Relaxed structures: MoSSe

In MoSSe, one Mo atom in 8 was replaced by Nb or Bi. All runs used one cell of 24 atoms, in which the atoms and the lattice relaxed.

MoSSe (P63mc), relaxed in r2SCAN+D3(BJ):
{"group": "P6_3mc", "cell": {"a": 3.234, "c": 12.655}, "sites": [["Mo", "2b", "1/3", "2/3", 0.2546], ["S", "2b", "1/3", "2/3", 0.8746], ["Se", "2b", "1/3", "2/3", 0.6208]]}

Nb substituting for Mo in MoSSe (P63mc), 1 in 8, relaxed in r2SCAN+D3(BJ):
{"group": "P3m1", "cell": {"a": 6.525, "c": 12.492}, "sites": [["Mo", "1b", "1/3", "2/3", 0.7469], ["Mo", "3d", 0.3334, 0.1667, 0.7468], ["Mo", "3d", 0.5007, 0.0014, 0.2436], ["Nb", "1a", 0, 0, 0.2429], ["S", "1a", 0, 0, 0.626], ["S", "1b", "1/3", "2/3", 0.125], ["S", "3d", 0.0001, 0.5, 0.6261], ["S", "3d", 0.3385, 0.1692, 0.1227], ["Se", "1a", 0, 0, 0.8812], ["Se", "1b", "1/3", "2/3", 0.3774], ["Se", "3d", 0.3374, 0.1687, 0.3797], ["Se", "3d", 0.5001, 0.0001, 0.8813]]}

Nb substituting for Mo in MoSSe (P63mc), 1 in 8, relaxed in PBE+D3(BJ):
{"group": "P3m1", "cell": {"a": 6.478, "c": 12.236}, "sites": [["Mo", "1b", "1/3", "2/3", 0.7466], ["Mo", "3d", 0.3334, 0.1667, 0.7464], ["Mo", "3d", 0.5007, 0.0015, 0.2433], ["Nb", "1a", 0, 0, 0.2427], ["S", "1a", 0, 0, 0.6223], ["S", "1b", "1/3", "2/3", 0.1213], ["S", "3d", 0.0001, 0.5001, 0.6224], ["S", "3d", 0.3384, 0.1692, 0.119], ["Se", "1a", 0, 0, 0.8852], ["Se", "1b", "1/3", "2/3", 0.3815], ["Se", "3d", 0.3374, 0.1687, 0.3838], ["Se", "3d", 0.5001, 0.0002, 0.8854]]}

Bi substituting for Mo in MoSSe (P63mc), 1 in 8, relaxed in r2SCAN+D3(BJ):
{"group": "P3m1", "cell": {"a": 6.683, "c": 12.476}, "sites": [["Bi", "1a", 0, 0, 0.2403], ["Mo", "1b", "1/3", "2/3", 0.7458], ["Mo", "3d", 0.3334, 0.1667, 0.7461], ["Mo", "3d", 0.5046, 0.0092, 0.2455], ["S", "1a", 0, 0, 0.6269], ["S", "1b", "1/3", "2/3", 0.1298], ["S", "3d", 0.3657, 0.1829, 0.1191], ["S", "3d", 0.5, 0, 0.6269], ["Se", "1a", 0, 0, 0.8789], ["Se", "1b", "1/3", "2/3", 0.3758], ["Se", "3d", 0.0003, 0.5001, 0.8787], ["Se", "3d", 0.3604, 0.1802, 0.3845]]}

Bi substituting for Mo in MoSSe (P63mc), 1 in 8, relaxed in PBE+D3(BJ):
{"group": "P3m1", "cell": {"a": 6.622, "c": 12.223}, "sites": [["Bi", "1a", 0, 0, 0.236], ["Mo", "1b", "1/3", "2/3", 0.7452], ["Mo", "3d", 0.3336, 0.1668, 0.7458], ["Mo", "3d", 0.505, 0.0099, 0.2461], ["S", "1a", 0, 0, 0.6236], ["S", "1b", "1/3", "2/3", 0.1283], ["S", "3d", 0.3701, 0.1851, 0.113], ["S", "3d", 0.5002, 0.0004, 0.6233], ["Se", "1a", 0, 0, 0.8832], ["Se", "1b", "1/3", "2/3", 0.3802], ["Se", "3d", 0.0007, 0.5003, 0.8828], ["Se", "3d", 0.3598, 0.1799, 0.3902]]}
